Relaxed structures: HfZrO4

Biaxial strain was applied to HfZrO4 in the (001) plane. Positive strain is tensile. The atoms and the rest of the lattice relaxed, so that the only stress is the imposed one.

HfZrO4 (I41/a), +1% biaxial strain in the (001) plane, relaxed in r2SCAN (VASP):
{"group": "I4_1/a", "origin": 2, "cell": {"a": 5.117, "c": 10.361}, "sites": [["Hf", "4a", 0, 0.25, 0.125], ["O", "16f", 0.2446, 0.4991, 0.2229], ["Zr", "4b", 0, 0.25, 0.625]]}

HfZrO4 (I41/a), +1% biaxial strain in the (001) plane, relaxed in PBE (GPAW):
{"group": "I4_1/a", "origin": 2, "cell": {"a": 5.154, "c": 10.449}, "sites": [["Hf", "4a", 0, 0.25, 0.125], ["O", "16f", 0.2394, 0.0045, 0.2778], ["Zr", "4b", 0, 0.25, 0.625]]}

HfZrO4 (I41/a), +2% biaxial strain in the (001) plane, relaxed in r2SCAN (VASP):
{"group": "I4_1/a", "origin": 2, "cell": {"a": 5.167, "c": 10.324}, "sites": [["Hf", "4a", 0, 0.25, 0.125], ["O", "16f", 0.2429, 0.4997, 0.2221], ["Zr", "4b", 0, 0.25, 0.625]]}

HfZrO4 (I41/a), +2% biaxial strain in the (001) plane, relaxed in PBE (GPAW):
{"group": "I4_1/a", "origin": 2, "cell": {"a": 5.205, "c": 10.409}, "sites": [["Hf", "4a", 0, 0.25, 0.125], ["O", "16f", 0.2362, 0.006, 0.2785], ["Zr", "4b", 0, 0.25, 0.625]]}

HfZrO4 (I41/a), +3% biaxial strain in the (001) plane, relaxed in r2SCAN (VASP):
{"group": "I4_1/a", "origin": 2, "cell": {"a": 5.218, "c": 10.293}, "sites": [["Hf", "4a", 0, 0.25, 0.125], ["O", "16f", 0.2395, 0.0009, 0.7787], ["Zr", "4b", 0, 0.25, 0.625]]}

HfZrO4 (I41/a), +3% biaxial strain in the (001) plane, relaxed in PBE (GPAW):
{"group": "I4_1/a", "origin": 2, "cell": {"a": 5.257, "c": 10.367}, "sites": [["Hf", "4a", 0, 0.25, 0.125], ["O", "16f", 0.2299, 0.0087, 0.2792], ["Zr", "4b", 0, 0.25, 0.625]]}

HfZrO4 (I41/a), +3% biaxial strain in the (001) plane, other dimensions held, relaxed in r2SCAN (VASP):
{"group": "I4_1/a", "origin": 2, "cell": {"a": 5.218, "c": 10.397}, "sites": [["Hf", "4a", 0, 0.25, 0.125], ["O", "16f", 0.2395, 0.0012, 0.7804], ["Zr", "4b", 0, 0.25, 0.625]]}

HfZrO4 (I41/a), +3% biaxial strain in the (001) plane, other dimensions held, relaxed in PBE (GPAW):
{"group": "I4_1/a", "origin": 2, "cell": {"a": 5.257, "c": 10.487}, "sites": [["Hf", "4a", 0, 0.25, 0.125], ["O", "16f", 0.2327, 0.0079, 0.2811], ["Zr", "4b", 0, 0.25, 0.625]]}
